Relaxed structures: ZnSnO3

In ZnSnO3, every Sn atom was replaced by Si or Ge. Each began in the structure of ZnSnO3, and the atoms and the lattice relaxed within its symmetry.

ZnGeO3 (R-3), held on the lattice of ZnSnO3, relaxed in PBE (VASP):
{"group": "R-3", "cell": {"a": 5.378, "c": 14.295}, "sites": [["Ge", "6c", 0, 0, 0.1602], ["O", "18f", 0.0123, 0.6388, 0.427], ["Zn", "6c", 0, 0, 0.3869]]}
